Relaxed structures: Fe5B2Si

Hydrostatic pressure was applied to Fe5B2Si. The atoms and the lattice relaxed at each pressure.

Fe5B2Si (I4/mcm), spin-polarized, relaxed in PBEsol (GPAW):
{"group": "I4/mcm", "cell": {"a": 5.465, "c": 10.168}, "sites": [["B", "8h", 0.1214, 0.3786, 0], ["Fe", "4c", 0, 0, 0], ["Fe", "16l", 0.167, 0.333, 0.363], ["Si", "4a", 0, 0, 0.25]]}

Fe5B2Si (I4/mcm), at 3 GPa, spin-polarized, relaxed in PBEsol (GPAW):
{"group": "I4/mcm", "cell": {"a": 5.446, "c": 10.102}, "sites": [["B", "8h", 0.1221, 0.3779, 0], ["Fe", "4c", 0, 0, 0], ["Fe", "16l", 0.1662, 0.3338, 0.3626], ["Si", "4a", 0, 0, 0.25]]}

Fe5B2Si (I4/mcm), at 6 GPa, spin-polarized, relaxed in PBEsol (GPAW):
{"group": "I4/mcm", "cell": {"a": 5.43, "c": 10.029}, "sites": [["B", "8h", 0.1227, 0.3773, 0], ["Fe", "4c", 0, 0, 0], ["Fe", "16l", 0.1654, 0.3346, 0.3623], ["Si", "4a", 0, 0, 0.25]]}

Fe5B2Si (I4/mcm), at 9 GPa, spin-polarized, relaxed in PBEsol (GPAW):
{"group": "I4/mcm", "cell": {"a": 5.416, "c": 9.957}, "sites": [["B", "8h", 0.1233, 0.3767, 0], ["Fe", "4c", 0, 0, 0], ["Fe", "16l", 0.1647, 0.3353, 0.362], ["Si", "4a", 0, 0, 0.25]]}

Fe5B2Si (I4/mcm), at 12 GPa, spin-polarized, relaxed in PBEsol (GPAW):
{"group": "I4/mcm", "cell": {"a": 5.403, "c": 9.897}, "sites": [["B", "8h", 0.1238, 0.3762, 0], ["Fe", "4c", 0, 0, 0], ["Fe", "16l", 0.1642, 0.3358, 0.3617], ["Si", "4a", 0, 0, 0.25]]}
